Relaxed structures: Hf

In pure Hf, every Hf atom was replaced by V, Zr, Nb or W. Each began in the structure of Hf, and the atoms and the lattice relaxed within its symmetry.

V (P63/mmc), unstable to distortion according to a learned potential, relaxed in PBE (GPAW):
{"group": "P6_3/mmc", "cell": {"a": 2.62, "c": 4.681}, "sites": [["V", "2c", "1/3", "2/3", 0.25]]}
